Relaxed structures: TiPdGe

One point defect at a time was put into TiPdGe: Ge vacancy (next to 6 Pd and 3 Ti); Pd-on-Ge antisite (next to 6 Pd and 3 Ti). The perfect cell has 27 atoms. Its lattice was held, and the atoms relaxed.

TiPdGe (P31m), relaxed in PBEsol (Quantum ESPRESSO):
{"group": "P31m", "cell": {"a": 6.557, "c": 3.686}, "sites": [["Ge", "1a", 0, 0, 0.0005], ["Ge", "2b", "1/3", "2/3", 0.4995], ["Pd", "3c", 0, 0.7412, 0.5006], ["Ti", "3c", 0, 0.4125, 0.9996]]}

A neutral Ge vacancy (next to 6 Pd and 3 Ti) in TiPdGe (P31m), 27-atom cell, relaxed in PBEsol (Quantum ESPRESSO):
{"group": "R3m", "cell": {"a": 11.357, "c": 11.057}, "sites": [["Ge", "3a", 0, 0, 0.3189], ["Ge", "3a", 0, 0, 0.6805], ["Ge", "18c", 0, 0.3336, 0.5004], ["Pd", "9b", 0.1649, 0.0824, 0.1377], ["Pd", "9b", 0.1655, 0.0828, 0.862], ["Pd", "9b", 0.1699, 0.0849, 0.4985], ["Ti", "9b", 0.0549, 0.5275, 0.0029], ["Ti", "9b", 0.0568, 0.5284, 0.6643], ["Ti", "9b", 0.064, 0.532, 0.3339]]}

A neutral Pd-on-Ge antisite (next to 6 Pd and 3 Ti) in TiPdGe (P31m), 27-atom cell, relaxed in PBEsol (Quantum ESPRESSO):
{"group": "R3m", "cell": {"a": 11.357, "c": 11.057}, "sites": [["Ge", "3a", 0, 0, 0.3338], ["Ge", "3a", 0, 0, 0.6619], ["Ge", "18c", 0.0012, 0.3335, 0.5], ["Pd", "3a", 0, 0, 0.0041], ["Pd", "9b", 0.1727, 0.0864, 0.8245], ["Pd", "9b", 0.1739, 0.087, 0.497], ["Pd", "9b", 0.1785, 0.0893, 0.1788], ["Ti", "9b", 0.0544, 0.5272, 0.3326], ["Ti", "9b", 0.0574, 0.5287, 0.9989], ["Ti", "9b", 0.0725, 0.5363, 0.6683]]}
